Relaxed structures: Sc2InHf2N5

A uniaxial stress strained Sc2InHf2N5 along [11-20]. Positive strain is tensile. Indices refer to the conventional cell of the ordered crystal (R-3m). The atoms and the rest of the lattice relaxed, so that the only stress is the imposed one.

Sc2InHf2N5 (R-3m), unstable to distortion according to a learned potential, relaxed in LAK (VASP):
{"group": "R-3m", "cell": {"a": 3.245, "c": 43.91}, "sites": [["Hf", "6c", 0, 0, 0.4081], ["In", "3a", 0, 0, 0], ["N", "3b", 0, 0, 0.5], ["N", "6c", 0, 0, 0.1075], ["N", "6c", 0, 0, 0.2802], ["Sc", "6c", 0, 0, 0.1964]]}

Sc2InHf2N5 (R-3m), -2% uniaxial strain along [11-20], relaxed in PBE (VASP):
{"group": "C2/m", "cell": {"a": 5.636, "b": 3.172, "c": 14.643, "beta": 97.63}, "sites": [["Hf", "4i", 0.0886, 0.5, 0.7771], ["In", "2a", 0, 0, 0], ["N", "2d", 0, 0.5, 0.5], ["N", "4i", 0.1061, 0, 0.3212], ["N", "4i", 0.2171, 0.5, 0.1555], ["Sc", "4i", 0.1962, 0, 0.5898]]}

Sc2InHf2N5 (R-3m), -1% uniaxial strain along [11-20], relaxed in PBE (VASP):
{"group": "C2/m", "cell": {"a": 5.62, "b": 3.204, "c": 14.617, "beta": 97.5}, "sites": [["Hf", "4i", 0.0906, 0.5, 0.7771], ["In", "2a", 0, 0, 0], ["N", "2d", 0, 0.5, 0.5], ["N", "4i", 0.1065, 0, 0.3213], ["N", "4i", 0.2178, 0.5, 0.1558], ["Sc", "4i", 0.1964, 0, 0.5898]]}

Sc2InHf2N5 (R-3m), +1% uniaxial strain along [11-20], relaxed in PBE (VASP):
{"group": "C2/m", "cell": {"a": 5.591, "b": 3.269, "c": 14.568, "beta": 97.22}, "sites": [["Hf", "4i", 0.0943, 0.5, 0.777], ["In", "2a", 0, 0, 0], ["N", "2d", 0, 0.5, 0.5], ["N", "4i", 0.1075, 0, 0.3213], ["N", "4i", 0.2195, 0.5, 0.1566], ["Sc", "4i", 0.1968, 0, 0.5897]]}

Sc2InHf2N5 (R-3m), +2% uniaxial strain along [11-20], relaxed in PBE (VASP):
{"group": "C2/m", "cell": {"a": 5.576, "b": 3.301, "c": 14.546, "beta": 97.07}, "sites": [["Hf", "4i", 0.0962, 0.5, 0.7771], ["In", "2a", 0, 0, 0], ["N", "2d", 0, 0.5, 0.5], ["N", "4i", 0.1079, 0, 0.3214], ["N", "4i", 0.2204, 0.5, 0.157], ["Sc", "4i", 0.197, 0, 0.5897]]}

Sc2InHf2N5 (R-3m), +2% uniaxial strain along [11-20], relaxed in LAK (VASP):
{"group": "C2/m", "cell": {"a": 5.592, "b": 3.31, "c": 14.705, "beta": 96.66}, "sites": [["Hf", "4i", 0.0917, 0.5, 0.7756], ["In", "2a", 0, 0, 0], ["N", "2d", 0, 0.5, 0.5], ["N", "4i", 0.1114, 0, 0.3227], ["N", "4i", 0.2264, 0.5, 0.1603], ["Sc", "4i", 0.1953, 0, 0.5893]]}

Sc2InHf2N5 (R-3m), +2% uniaxial strain along [11-20], other dimensions held, relaxed in PBE (VASP):
{"group": "C2/m", "cell": {"a": 5.605, "b": 3.301, "c": 14.592, "beta": 97.36}, "sites": [["Hf", "4i", 0.0979, 0.5, 0.7767], ["In", "2a", 0, 0, 0], ["N", "2d", 0, 0.5, 0.5], ["N", "4i", 0.1063, 0, 0.3217], ["N", "4i", 0.2172, 0.5, 0.1578], ["Sc", "4i", 0.1977, 0, 0.5896]]}
